Relaxed structures: Hf4Zr2CN5

One point defect at a time was put into Hf4Zr2CN5: N vacancy (site 3 of 3); C-on-N antisite (site 3 of 3); Hf vacancy. The perfect cell has 36 atoms. Its lattice was held, and the atoms relaxed.

Hf4Zr2CN5 (C2/m), relaxed in PBEsol:
{"group": "C2/m", "cell": {"a": 5.555, "b": 9.638, "c": 5.56, "beta": 109.56}, "sites": [["C", "2a", 0, 0, 0], ["Hf", "8j", 0.2474, 0.1648, 0.2489], ["N", "2d", 0, 0.5, 0.5], ["N", "4g", 0, 0.3289, 0], ["N", "4h", 0, 0.1702, 0.5], ["Zr", "4i", 0.2487, 0, 0.7542]]}

A neutral N vacancy (site 3 of 3) in Hf4Zr2CN5 (C2/m), 36-atom cell, relaxed in r2SCAN:
35
Lattice="0.9261 -4.8506 5.2709 0.9261 4.8506 5.2709 -7.458 0 5.2796" pbc="T T T"
Hf -2.79 -1.583 3.952
Zr -5.573 -0.031 4.001
Zr -0.003 -0.01 3.973
Hf -2.809 1.599 3.974
N -1.869 -3.194 5.274
N 0.922 -1.66 5.286
C -1.869 0.005 5.274
N 0.912 1.67 5.259
N -1.869 3.185 5.274
C 0.925 4.846 5.271
Hf -6.556 -1.569 6.573
Hf -0.947 -1.583 6.595
Zr -3.734 -0.01 6.574
Hf -0.928 1.599 6.574
Zr -0.911 4.833 6.585
N -0.011 -3.192 7.911
N -2.793 -1.655 7.91
N -5.598 0.018 7.914
N -0.023 -0.004 7.917
N -2.8 1.659 7.908
N -5.598 3.174 7.914
N -0.018 3.195 7.908
N -2.788 4.847 7.901
Hf 0.959 -1.588 9.221
Zr -1.9 -0.018 9.233
Hf -4.639 -1.569 9.255
Hf -4.67 1.597 9.262
Hf 0.875 1.605 9.269
C -3.736 -0.004 10.547
N -3.733 3.19 10.533
N -3.723 -3.181 10.559
Hf -5.599 -3.254 11.836
Zr -5.622 -0.031 11.826
Hf -2.76 1.605 11.82
Hf -2.844 -1.588 11.869

A neutral N vacancy (site 3 of 3) in Hf4Zr2CN5 (C2/m), 36-atom cell, relaxed in PBEsol:
35
Lattice="0.9208 -4.8192 5.2382 0.9208 4.8192 5.2382 -7.4114 0 5.2461" pbc="T T T"
Hf -2.776 -1.576 3.923
Zr -0.001 -0.007 3.943
Hf -2.792 1.592 3.946
Hf -0.063 -3.222 3.983
Zr -5.53 -0.04 3.978
N -1.857 -3.181 5.241
N 0.92 -1.643 5.246
C -1.857 0.004 5.241
N 0.913 1.65 5.235
N -1.857 3.173 5.241
Hf -6.517 -1.558 6.53
Zr -3.713 -0.007 6.538
Hf -0.921 1.592 6.536
Hf -0.937 -1.576 6.559
Zr -0.913 4.801 6.553
N -0.01 -3.18 7.861
N -2.783 -1.641 7.861
N -5.562 0.008 7.864
N -0.013 0.002 7.868
N -2.783 1.639 7.859
N -5.562 3.174 7.864
N -0.009 3.179 7.859
Hf -4.607 -1.558 9.198
Hf 0.944 -1.585 9.165
Zr -1.88 -0.018 9.167
Hf -4.644 1.592 9.197
N -3.706 -3.17 10.484
C -3.715 -0.004 10.483
N -3.713 3.176 10.473
C -6.489 4.816 10.483
Hf -2.73 1.597 11.737
Hf -5.56 -3.227 11.769
Hf -2.816 -1.585 11.793
Zr -5.595 -0.04 11.75
N -1.859 0.002 13.09

A neutral C-on-N antisite (site 3 of 3) in Hf4Zr2CN5 (C2/m), 36-atom cell, relaxed in r2SCAN:
36
Lattice="0.9261 -4.8506 5.2709 0.9261 4.8506 5.2709 -7.458 0 5.2796" pbc="T T T"
C -0.004 -0.001 0.003
Hf -2.78 -1.604 3.977
Zr -0.029 -0.005 3.979
Hf -2.783 1.59 3.962
N -1.869 -3.188 5.274
N 0.92 -1.665 5.281
C -1.869 0.004 5.274
N 0.918 1.668 5.254
N -1.869 3.178 5.274
Hf -6.527 -1.615 6.604
Hf -0.957 -1.604 6.571
Zr -3.708 -0.005 6.569
Hf -6.549 1.591 6.585
Hf -0.955 1.59 6.585
C -5.598 -3.201 7.914
N -0.003 -3.192 7.91
N -2.787 -1.648 7.918
N -5.598 0.022 7.914
N -0.019 -0.011 7.904
N -2.808 1.659 7.909
N -5.598 3.181 7.914
N -0.024 3.202 7.9
N -2.792 4.84 7.914
Zr -4.693 -4.834 9.242
Hf -4.668 -1.615 9.223
Hf 0.936 -1.586 9.233
Hf -4.646 1.591 9.242
Hf 0.951 1.605 9.207
Zr -1.886 0.008 9.263
C -3.733 -0.001 10.544
N -3.731 3.186 10.538
N -3.729 -3.183 10.565
Zr 0.001 0.008 11.827
Hf -2.821 -1.586 11.856
Zr -5.576 0.017 11.856
Hf -2.836 1.605 11.883

A neutral C-on-N antisite (site 3 of 3) in Hf4Zr2CN5 (C2/m), 36-atom cell, relaxed in PBEsol:
36
Lattice="0.9208 -4.8192 5.2382 0.9208 4.8192 5.2382 -7.4114 0 5.2461" pbc="T T T"
N -3.697 -0.009 2.627
Hf -2.768 -1.597 3.946
Zr -0.02 -0.005 3.946
Hf -2.771 1.586 3.935
N -1.857 -3.175 5.241
N 0.915 -1.647 5.245
C -1.857 0.003 5.241
N 0.914 1.648 5.224
N -1.857 3.168 5.241
C 0.916 4.819 5.24
Hf -0.946 -1.597 6.535
Zr -3.694 -0.005 6.536
Hf -6.502 1.587 6.546
Hf -0.942 1.586 6.546
Hf -6.486 -1.603 6.561
C -5.562 -3.187 7.864
N -0.004 -3.18 7.86
N -2.772 -1.631 7.867
N -5.562 0.019 7.864
N -0.016 -0.009 7.855
N -2.789 1.639 7.86
N -5.562 3.172 7.864
N -0.021 3.188 7.853
Zr -4.654 -4.807 9.183
Hf -4.639 -1.603 9.167
Hf 0.927 -1.583 9.173
Zr -1.869 0.007 9.195
Hf -4.623 1.587 9.182
Hf 0.936 1.597 9.153
N -3.707 -3.171 10.495
C -3.709 0 10.48
N -3.707 3.172 10.475
Hf -2.798 -1.583 11.785
Zr -5.55 0.012 11.783
Zr -0.003 0.007 11.763
Hf -2.808 1.597 11.805

A neutral Hf vacancy in Hf4Zr2CN5 (C2/m), 36-atom cell, relaxed in r2SCAN:
35
Lattice="0.9261 -4.8506 5.2709 0.9261 4.8506 5.2709 -7.458 0 5.2796" pbc="T T T"
N -3.729 -0.004 2.649
Hf 0.076 -3.206 3.934
Hf -2.794 -1.602 3.991
Zr 0.032 -0.031 3.954
N -1.871 -3.195 5.273
N 0.832 -1.66 5.298
C -1.87 -0.002 5.277
N -4.606 1.57 5.347
N -1.863 3.186 5.289
Zr -0.915 -4.831 6.573
Hf -6.495 -1.579 6.631
Hf -0.947 -1.616 6.584
Hf -0.955 1.582 6.589
Hf -3.777 -3.2 6.688
Zr -3.718 -0.058 6.68
N -5.655 0.099 7.842
N -0.009 -3.195 7.909
N -2.704 -1.671 7.877
N -0.001 -0.004 7.905
N -2.805 1.658 7.924
N -5.594 3.208 7.911
N -0.014 3.197 7.896
Zr -4.681 -4.79 9.248
Hf 0.95 -1.599 9.206
Hf -4.656 1.532 9.227
Hf -1.937 -3.217 9.266
Zr -1.939 -0.036 9.26
C 1.851 0 10.532
N -6.527 1.672 10.538
C -3.699 0.058 10.595
N -3.745 3.197 10.553
Hf -5.583 -3.194 11.766
Hf -2.864 -1.602 11.824
Zr -5.587 -0.047 11.755
N -4.721 1.574 13.121

A neutral Hf vacancy in Hf4Zr2CN5 (C2/m), 36-atom cell, relaxed in PBEsol:
35
Lattice="0.9208 -4.8192 5.2382 0.9208 4.8192 5.2382 -7.4114 0 5.2461" pbc="T T T"
N -3.708 -0.005 2.631
Hf 0.066 -3.188 3.91
Zr 0.032 -0.027 3.927
Hf -2.778 -1.595 3.96
N -1.859 -3.18 5.24
C -1.859 -0.002 5.245
N 0.837 -1.642 5.258
N -4.586 1.561 5.306
N -1.851 3.174 5.254
Zr -0.916 -4.801 6.537
Hf -0.939 -1.606 6.545
Hf -0.943 1.578 6.549
Hf -3.746 -3.182 6.637
Hf -6.454 -1.574 6.59
Zr -3.7 -0.055 6.634
N -2.698 -1.651 7.831
N -5.613 0.09 7.799
N -0.013 3.185 7.849
N -0.006 -3.182 7.859
N 0 -0.002 7.855
N -2.788 1.636 7.873
N -5.558 3.194 7.862
Zr -4.647 -4.763 9.186
Hf -1.919 -3.197 9.203
Hf 0.938 -1.592 9.151
Zr -1.916 -0.032 9.198
Hf -4.631 1.535 9.168
C -3.68 0.051 10.522
N -6.485 1.65 10.474
N -3.72 3.183 10.487
Hf -5.549 -3.171 11.7
Zr -5.555 -0.044 11.694
Hf -2.837 -1.597 11.753
N -4.686 1.564 13.048
C -5.569 0 15.715
